Relaxed structures: HfScRu

In HfScRu, every Hf atom was replaced by Ti, Zr, Nb or Ta. Each began in the structure of HfScRu, and the atoms and the lattice relaxed within its symmetry.

HfScRu (Pmmm), relaxed in r2SCAN-L (VASP):
{"group": "Pmmm", "cell": {"a": 4.578, "b": 4.595, "c": 10.725}, "sites": [["Hf", "1f", 0.5, 0.5, 0], ["Hf", "1g", 0, 0.5, 0.5], ["Hf", "2t", 0.5, 0.5, 0.2948], ["Ru", "2r", 0, 0.5, 0.1522], ["Ru", "2s", 0.5, 0, 0.1517], ["Sc", "1a", 0, 0, 0], ["Sc", "1d", 0.5, 0, 0.5], ["Sc", "2q", 0, 0, 0.2956]]}

ScTiRu (Pmmm), relaxed in PBEsol (Quantum ESPRESSO):
{"group": "Pmmm", "cell": {"a": 4.413, "b": 4.424, "c": 10.15}, "sites": [["Ru", "2r", 0, 0.5, 0.1556], ["Ru", "2s", 0.5, 0, 0.1552], ["Sc", "1a", 0, 0, 0], ["Sc", "1g", 0, 0.5, 0.5], ["Sc", "2q", 0, 0, 0.3052], ["Ti", "1d", 0.5, 0, 0.5], ["Ti", "1f", 0.5, 0.5, 0], ["Ti", "2t", 0.5, 0.5, 0.2928]]}

ScTiRu (Pmmm), relaxed in r2SCAN-L (VASP):
{"group": "Pmmm", "cell": {"a": 4.464, "b": 4.48, "c": 10.282}, "sites": [["Ru", "2r", 0, 0.5, 0.1552], ["Ru", "2s", 0.5, 0, 0.1547], ["Sc", "1a", 0, 0, 0], ["Sc", "1g", 0, 0.5, 0.5], ["Sc", "2q", 0, 0, 0.3043], ["Ti", "1d", 0.5, 0, 0.5], ["Ti", "1f", 0.5, 0.5, 0], ["Ti", "2t", 0.5, 0.5, 0.2924]]}

ZrScRu (Pmmm), relaxed in PBEsol (Quantum ESPRESSO):
{"group": "Pmmm", "cell": {"a": 4.539, "b": 4.551, "c": 10.712}, "sites": [["Ru", "2r", 0, 0.5, 0.1517], ["Ru", "2s", 0.5, 0, 0.1514], ["Sc", "1a", 0, 0, 0], ["Sc", "1d", 0.5, 0, 0.5], ["Sc", "2q", 0, 0, 0.2923], ["Zr", "1f", 0.5, 0.5, 0], ["Zr", "1g", 0, 0.5, 0.5], ["Zr", "2t", 0.5, 0.5, 0.2965]]}

ZrScRu (Pmmm), relaxed in r2SCAN-L (VASP):
{"group": "Pmmm", "cell": {"a": 4.597, "b": 4.611, "c": 10.878}, "sites": [["Ru", "2r", 0, 0.5, 0.1511], ["Ru", "2s", 0.5, 0, 0.1506], ["Sc", "1a", 0, 0, 0], ["Sc", "1d", 0.5, 0, 0.5], ["Sc", "2q", 0, 0, 0.2909], ["Zr", "1f", 0.5, 0.5, 0], ["Zr", "1g", 0, 0.5, 0.5], ["Zr", "2t", 0.5, 0.5, 0.2956]]}

ScNbRu (Pmmm), relaxed in PBEsol (Quantum ESPRESSO):
{"group": "Pmmm", "cell": {"a": 4.423, "b": 4.531, "c": 10.008}, "sites": [["Nb", "1f", 0.5, 0.5, 0], ["Nb", "1g", 0, 0.5, 0.5], ["Nb", "2t", 0.5, 0.5, 0.3156], ["Ru", "2r", 0, 0.5, 0.1554], ["Ru", "2s", 0.5, 0, 0.1569], ["Sc", "1a", 0, 0, 0], ["Sc", "1d", 0.5, 0, 0.5], ["Sc", "2q", 0, 0, 0.3072]]}

ScNbRu (Pmmm), relaxed in r2SCAN-L (VASP):
{"group": "Pmmm", "cell": {"a": 4.475, "b": 4.584, "c": 10.161}, "sites": [["Nb", "1f", 0.5, 0.5, 0], ["Nb", "1g", 0, 0.5, 0.5], ["Nb", "2t", 0.5, 0.5, 0.3145], ["Ru", "2r", 0, 0.5, 0.1544], ["Ru", "2s", 0.5, 0, 0.1565], ["Sc", "1a", 0, 0, 0], ["Sc", "1d", 0.5, 0, 0.5], ["Sc", "2q", 0, 0, 0.3065]]}

ScTaRu (Pmmm), relaxed in PBEsol (Quantum ESPRESSO):
{"group": "Pmmm", "cell": {"a": 4.428, "b": 4.522, "c": 10.029}, "sites": [["Ru", "2r", 0, 0.5, 0.1549], ["Ru", "2s", 0.5, 0, 0.1569], ["Sc", "1a", 0, 0, 0], ["Sc", "1d", 0.5, 0, 0.5], ["Sc", "2q", 0, 0, 0.3087], ["Ta", "1f", 0.5, 0.5, 0], ["Ta", "1g", 0, 0.5, 0.5], ["Ta", "2t", 0.5, 0.5, 0.3119]]}

ScTaRu (Pmmm), relaxed in r2SCAN-L (VASP):
{"group": "Pmmm", "cell": {"a": 4.48, "b": 4.569, "c": 10.184}, "sites": [["Ru", "2r", 0, 0.5, 0.154], ["Ru", "2s", 0.5, 0, 0.1565], ["Sc", "1a", 0, 0, 0], ["Sc", "1d", 0.5, 0, 0.5], ["Sc", "2q", 0, 0, 0.3081], ["Ta", "1f", 0.5, 0.5, 0], ["Ta", "1g", 0, 0.5, 0.5], ["Ta", "2t", 0.5, 0.5, 0.3104]]}

ScTaRu (Pmmm), held on the lattice of HfScRu, relaxed in r2SCAN (VASP):
{"group": "Pmmm", "cell": {"a": 4.569, "b": 4.588, "c": 10.722}, "sites": [["Ru", "2r", 0, 0.5, 0.1497], ["Ru", "2s", 0.5, 0, 0.1527], ["Sc", "1a", 0, 0, 0], ["Sc", "1d", 0.5, 0, 0.5], ["Sc", "2q", 0, 0, 0.3027], ["Ta", "1f", 0.5, 0.5, 0], ["Ta", "1g", 0, 0.5, 0.5], ["Ta", "2t", 0.5, 0.5, 0.3]]}

ScTaRu (Pmmm), held on the lattice of HfScRu, relaxed in PBEsol (Quantum ESPRESSO):
{"group": "Pmmm", "cell": {"a": 4.525, "b": 4.541, "c": 10.609}, "sites": [["Ru", "2r", 0, 0.5, 0.1504], ["Ru", "2s", 0.5, 0, 0.1529], ["Sc", "1a", 0, 0, 0], ["Sc", "1d", 0.5, 0, 0.5], ["Sc", "2q", 0, 0, 0.3032], ["Ta", "1f", 0.5, 0.5, 0], ["Ta", "1g", 0, 0.5, 0.5], ["Ta", "2t", 0.5, 0.5, 0.3013]]}

ScTaRu (Pmmm), held on the lattice of HfScRu, relaxed in r2SCAN-L (VASP):
{"group": "Pmmm", "cell": {"a": 4.578, "b": 4.595, "c": 10.725}, "sites": [["Ru", "2r", 0, 0.5, 0.15], ["Ru", "2s", 0.5, 0, 0.153], ["Sc", "1a", 0, 0, 0], ["Sc", "1d", 0.5, 0, 0.5], ["Sc", "2q", 0, 0, 0.3029], ["Ta", "1f", 0.5, 0.5, 0], ["Ta", "1g", 0, 0.5, 0.5], ["Ta", "2t", 0.5, 0.5, 0.302]]}
